Ba3Ca3GaBiO2 (P-4m2)

Ba3Ca3GaBiO2 was derived from Ba6GaBiO2 (P4/mmm; itself made from Ca3PbO by substitution) by replacing 50% of the Ba by Sr in an ordered pattern, then replacing Sr by Ca.

How was it computed?
The geometry is from PBE (420 eV cutoff) under symmetry constraints. Values from the machine-learned potential MACE-MPA-0 and r2SCAN follow a separate relaxation.

Computing times, on virtual CPUs of a shared Intel Xeon (Granite Rapids) server
Method | k-points | One run
PBE | 6×6×3 | 28 s on 1 CPU
r2SCAN | 6×6×3 | 65 s on 1 CPU
MACE-MPA-0 | n/a | under 1 s on 1 CPU
One run is the wall time to compute the 10-atom cell from scratch, at fixed geometry with those k-points, plus any analysis of its bands, orbitals and charges, which differs between methods.

The density of states is a broadened average over interpolated bands, and can be 20% or more from the value at the Fermi level itself.

Where are the atoms?
Tetragonal, P-4m2 (No. 115), with a = 5.182 Å, c = 10.289 Å
O 2f (1/2, 1/2, 0.2770)
Ga 1a (0, 0, 0)
Ca 2g (1/2, 0, 0.2611), 1c (1/2, 1/2, 1/2)
Ba 1b (1/2, 1/2, 0), 2g (0, 1/2, 0.2313)
Bi 1d (0, 0, 1/2)

What is known of its stability?
At 0 K, PBE finds it unstable, with imaginary vibration at the zone centre (down to 98i cm⁻¹).

What does the calculation predict?
Property | Method and value
Formation energy (eV/atom) | PBE gives −1.366, MACE-MPA-0 gives −1.394
Volume per atom (Å³) | PBE gives 27.63, MACE-MPA-0 gives 28.20, r2SCAN gives 27.09
Density of states at E_F (states/eV per atom) | PBE gives 0.22, r2SCAN gives 0.13
Highest phonon at Γ (cm⁻¹) | PBE gives 358, MACE-MPA-0 gives 339, r2SCAN gives 387

It has no band gap in PBE.